Relaxed structures: La

Films of La with (0001) faces were cut to different thicknesses. Each has the bulk's composition, and bare surfaces. The in-plane lattice was held at the bulk's, and all atoms relaxed.

La (P63/mmc), relaxed in PBE (Quantum ESPRESSO):
{"group": "P6_3/mmc", "cell": {"a": 3.771, "c": 12.147}, "sites": [["La", "2a", 0, 0, 0], ["La", "2c", "1/3", "2/3", 0.25]]}

The (0001) surface of La (P63/mmc), 6.1 Å film, relaxed in PBE (Quantum ESPRESSO):
2
Lattice="3.7706 0 0 -1.8853 3.2654 0 0 0 16.0305" pbc="T T F"
La 1.885 1.088 6.608
La 0 0 9.422

The (0001) surface of La (P63/mmc), 9.1 Å film, relaxed in PBE (Quantum ESPRESSO):
3
Lattice="3.7706 0 0 -1.8853 3.2654 0 0 0 19.061" pbc="T T F"
La 1.885 1.088 6.602
La 0 0 9.531
La 0 2.177 12.459

The (0001) surface of La (P63/mmc), 15.2 Å film, relaxed in PBE (Quantum ESPRESSO):
5
Lattice="3.7706 0 0 -1.8853 3.2654 0 0 0 25.1221" pbc="T T F"
La 1.885 1.088 6.62
La 0 0 9.523
La 0 2.177 12.561
La 0 0 15.599
La 1.885 1.088 18.502

The (0001) surface of La (P63/mmc), 21.2 Å film, relaxed in PBE (Quantum ESPRESSO):
7
Lattice="3.7706 0 0 -1.8853 3.2654 0 0 0 31.1831" pbc="T T F"
La 1.885 1.088 6.63
La 0 0 9.51
La 0 2.177 12.583
La 0 0 15.592
La 1.885 1.088 18.6
La 0 0 21.673
La 0 2.177 24.553
